Relaxed structures: FeH3

In FeH3, every Fe atom was replaced by Cr, Ni or Ru. Each began in the structure of FeH3, and the atoms and the lattice relaxed within its symmetry.

FeH3 (Pm-3m), spin-polarized, relaxed in r2SCAN (VASP):
{"group": "Pm-3m", "cell": {"a": 2.602}, "sites": [["Fe", "1a", 0, 0, 0], ["H", "3c", 0, 0.5, 0.5]]}

FeH3 (Pm-3m), spin-polarized, relaxed in PBEsol (Quantum ESPRESSO):
{"group": "Pm-3m", "cell": {"a": 2.59}, "sites": [["Fe", "1a", 0, 0, 0], ["H", "3c", 0, 0.5, 0.5]]}

FeH3 (Pm-3m), spin-polarized, relaxed in WC (GPAW):
{"group": "Pm-3m", "cell": {"a": 2.605}, "sites": [["Fe", "1a", 0, 0, 0], ["H", "3c", 0, 0.5, 0.5]]}

FeH3 (Pm-3m), spin-polarized, relaxed in rMS-RPBEl (VASP):
{"group": "Pm-3m", "cell": {"a": 2.607}, "sites": [["Fe", "1a", 0, 0, 0], ["H", "3c", 0, 0.5, 0.5]]}

FeH3 (Pm-3m), spin-polarized, relaxed in rSCAN (GPAW):
{"group": "Pm-3m", "cell": {"a": 2.605}, "sites": [["Fe", "1a", 0, 0, 0], ["H", "3c", 0, 0.5, 0.5]]}

CrH3 (Pm-3m), spin-polarized, relaxed in r2SCAN (VASP):
{"group": "Pm-3m", "cell": {"a": 2.774}, "sites": [["Cr", "1a", 0, 0, 0], ["H", "3c", 0, 0.5, 0.5]]}

CrH3 (Pm-3m), spin-polarized, relaxed in rMS-RPBEl (VASP):
{"group": "Pm-3m", "cell": {"a": 2.771}, "sites": [["Cr", "1a", 0, 0, 0], ["H", "3c", 0, 0.5, 0.5]]}

CrH3 (Pm-3m), spin-polarized, relaxed in rSCAN (GPAW):
{"group": "Pm-3m", "cell": {"a": 2.767}, "sites": [["Cr", "1a", 0, 0, 0], ["H", "3c", 0, 0.5, 0.5]]}

NiH3 (Pm-3m), unstable to distortion according to a learned potential, relaxed in r2SCAN (VASP):
{"group": "Pm-3m", "cell": {"a": 2.639}, "sites": [["H", "3c", 0, 0.5, 0.5], ["Ni", "1a", 0, 0, 0]]}

NiH3 (Pm-3m), unstable to distortion according to a learned potential, relaxed in PBEsol (Quantum ESPRESSO):
{"group": "Pm-3m", "cell": {"a": 2.635}, "sites": [["H", "3c", 0, 0.5, 0.5], ["Ni", "1a", 0, 0, 0]]}

NiH3 (Pm-3m), unstable to distortion according to a learned potential, relaxed in rMS-RPBEl (VASP):
{"group": "Pm-3m", "cell": {"a": 2.648}, "sites": [["H", "3c", 0, 0.5, 0.5], ["Ni", "1a", 0, 0, 0]]}

NiH3 (Pm-3m), unstable to distortion according to a learned potential, relaxed in rSCAN (GPAW):
{"group": "Pm-3m", "cell": {"a": 2.639}, "sites": [["H", "3c", 0, 0.5, 0.5], ["Ni", "1a", 0, 0, 0]]}

RuH3 (Pm-3m), unstable to distortion according to a learned potential, relaxed in r2SCAN (VASP):
{"group": "Pm-3m", "cell": {"a": 2.806}, "sites": [["H", "3c", 0, 0.5, 0.5], ["Ru", "1a", 0, 0, 0]]}

RuH3 (Pm-3m), unstable to distortion according to a learned potential, relaxed in PBEsol (Quantum ESPRESSO):
{"group": "Pm-3m", "cell": {"a": 2.793}, "sites": [["H", "3c", 0, 0.5, 0.5], ["Ru", "1a", 0, 0, 0]]}

RuH3 (Pm-3m), unstable to distortion according to a learned potential, relaxed in WC (GPAW):
{"group": "Pm-3m", "cell": {"a": 2.799}, "sites": [["H", "3c", 0, 0.5, 0.5], ["Ru", "1a", 0, 0, 0]]}

RuH3 (Pm-3m), unstable to distortion according to a learned potential, relaxed in rMS-RPBEl (VASP):
{"group": "Pm-3m", "cell": {"a": 2.807}, "sites": [["H", "3c", 0, 0.5, 0.5], ["Ru", "1a", 0, 0, 0]]}

RuH3 (Pm-3m), unstable to distortion according to a learned potential, relaxed in rSCAN (GPAW):
{"group": "Pm-3m", "cell": {"a": 2.803}, "sites": [["H", "3c", 0, 0.5, 0.5], ["Ru", "1a", 0, 0, 0]]}

RuH3 (Pm-3m), held on the lattice of FeH3, relaxed in r2SCAN (VASP):
{"group": "Pm-3m", "cell": {"a": 2.602}, "sites": [["H", "3c", 0, 0.5, 0.5], ["Ru", "1a", 0, 0, 0]]}

RuH3 (Pm-3m), held on the lattice of FeH3, relaxed in PBEsol (Quantum ESPRESSO):
{"group": "Pm-3m", "cell": {"a": 2.59}, "sites": [["H", "3c", 0, 0.5, 0.5], ["Ru", "1a", 0, 0, 0]]}

RuH3 (Pm-3m), held on the lattice of FeH3, relaxed in rMS-RPBEl (VASP):
{"group": "Pm-3m", "cell": {"a": 2.607}, "sites": [["H", "3c", 0, 0.5, 0.5], ["Ru", "1a", 0, 0, 0]]}

RuH3 (Pm-3m), held on the lattice of FeH3, relaxed in rSCAN (GPAW):
{"group": "Pm-3m", "cell": {"a": 2.605}, "sites": [["H", "3c", 0, 0.5, 0.5], ["Ru", "1a", 0, 0, 0]]}
